Crystal record: In3Ga3S2Se4 (Cm)

The starting structure is that of GaSe (R3m), with 1/2 of the Ga replaced by In and 1/3 of the Se replaced by S in one ordered arrangement.

Structure relaxed by PBE+D3(BJ) in the program VASP. Also run on that structure: the hybrid HSE06@PBE (GPAW).

Computing times, on virtual CPUs of a shared server
Method | k-points | One run
PBE+D3(BJ) (VASP) | 7×7×7 | not given
HSE06@PBE (GPAW) | 4×4×4 | 22 min on 8 CPUs
One run is the wall time to compute the 12-atom cell from scratch, at fixed geometry with those k-points, plus any analysis of its bands, orbitals and charges, which differs between methods.

The formation energy's elemental references include the S8 molecule.

{"space_group": "Cm (No. 8)", "abc_angstrom": [16.312, 3.839, 11.956], "angles": [90, 124.38, 90], "sites": [["S", "2a", 0.6468, 0, 0.5896], ["S", "2a", 0.9149, 0, 0.5201], ["Ga", "2a", 0.9251, 0, 0.0204], ["Ga", "2a", 0.594, 0, 0.3592], ["Ga", "2a", 0.2549, 0, 0.6797], ["Se", "2a", 0.975, 0, 0.2619], ["Se", "2a", 0.2564, 0, 0.1873], ["Se", "2a", 0.3057, 0, 0.9212], ["Se", "2a", 0.5866, 0, 0.8484], ["In", "2a", 0.7365, 0, 0.3197], ["In", "2a", 0.3997, 0, 0.6436], ["In", "2a", 0.0685, 0, 0.9829]]}

Property | PBE+D3(BJ) | HSE06@PBE
Band gap (eV) | 0.54 | 1.21
Formation energy (eV/atom) | −0.533 | n/a
Volume per atom (Å³) | 25.75 | n/a
Harmonic-mean electron mass (m_e) | 0.106 | n/a
Harmonic-mean hole mass (m_e) | 0.19 | n/a

In PBE+D3(BJ) the gap is direct; the valence edge is mainly Se p and S p.